Cubic W6Mn6C from first principles

The starting structure is that of W6Fe6C (Fd-3m), with Fe replaced by Mn.

VASP relaxed the atoms and the lattice in PBE, with PBE PAW potentials (C, Mn_pv, W_sv), a 520 eV cutoff, Gaussian smearing of 0.1 eV and 4×4×4 k-points along the computed cell's own vectors. The spins are collinear and spin–orbit coupling is left out, so no moment has an orbital part. An atom's moment is the part within a sphere round it, so the atoms' moments needn't add up to the cell's.

Computing times, on virtual CPUs of a shared server
Method | k-points | Work | Runs | Total CPU time
PBE (VASP) | 4×4×4 | 1 cell of 26 atoms, relaxed | 4 | 5.5 h
A total includes any relaxation, mostly from another method's geometry, and further runs for band edges, spin states, other properties or references, whose cells and meshes can differ.

The PBE formation energy is against the pure elements, each relaxed by the same method, and has no fitted corrections. In a test on known compounds, such values lay typically 0.05 eV per atom from measured enthalpies, and over 0.18 in one case of ten. It doesn't show whether the crystal is stable against other compounds.

Property | Method and value
Net spin moment of the 26-atom cell | PBE gives 0.00 μB
Formation energy | PBE gives −0.075 eV/atom
Volume | PBE gives 12.74 Å³ per atom

In PBE the state given has no atom with a moment of 0.1 μB or more, and no gap or one of under 0.1 eV. Its spins started with sizes of 4 μB on Mn. The crystal was first relaxed from a start with parallel spins, and two other patterns of signs were then tried at that geometry. Both ended with much the same moments as the first. An order that wasn't tried may lie lower. The relaxation kept the symmetry of the atoms and their starting spins. Any distortions of under 0.02 Å were then averaged out.

The crystal is cubic (Fd-3m). Its 26-atom cell in extended XYZ format, in Å:
26
Lattice="0 5.4923 5.4923 5.4923 0 5.4923 5.4923 5.4923 0" pbc="T T T"
C 8.238 8.238 8.238
C 5.492 5.492 5.492
Mn 6.359 10.118 6.359
Mn 1.879 3.613 1.879
Mn 3.613 3.613 3.613
Mn 3.613 1.879 1.879
Mn 6.359 6.359 10.118
Mn 10.118 6.359 6.359
Mn 1.879 1.879 3.613
Mn 4.119 4.119 1.373
Mn 10.118 10.118 10.118
Mn 4.119 1.373 4.119
Mn 1.373 1.373 1.373
Mn 1.373 4.119 4.119
W 7.65 5.492 5.492
W 5.492 5.492 3.335
W 8.238 6.081 8.238
W 6.081 8.238 8.238
W 10.396 8.238 8.238
W 3.335 5.492 5.492
W 8.238 10.396 8.238
W 5.492 3.335 5.492
W 8.238 8.238 6.081
W 5.492 7.65 5.492
W 5.492 5.492 7.65
W 8.238 8.238 10.396

Spin moments in μB, in the same order of atoms:
PBE: 0.00 0.00 0.00 0.00 0.00 0.00 0.00 0.00 0.00 0.00 0.00 0.00 0.00 0.00 0.00 0.00 0.00 0.00 0.00 0.00 0.00 0.00 0.00 0.00 0.00 0.00